Relaxed structures: PdSe2

In PdSe2, every Se atom was replaced by S or Te. Each began in the structure of PdSe2, and the atoms and the lattice relaxed within its symmetry.

PdS2 (Pbca), held on the lattice of PdSe2, relaxed in rVV10:
{"group": "Pbca", "cell": {"a": 6.334, "b": 6.337, "c": 6.336}, "sites": [["Pd", "4a", 0, 0, 0], ["S", "8c", 0.0948, 0.0947, 0.4053]]}
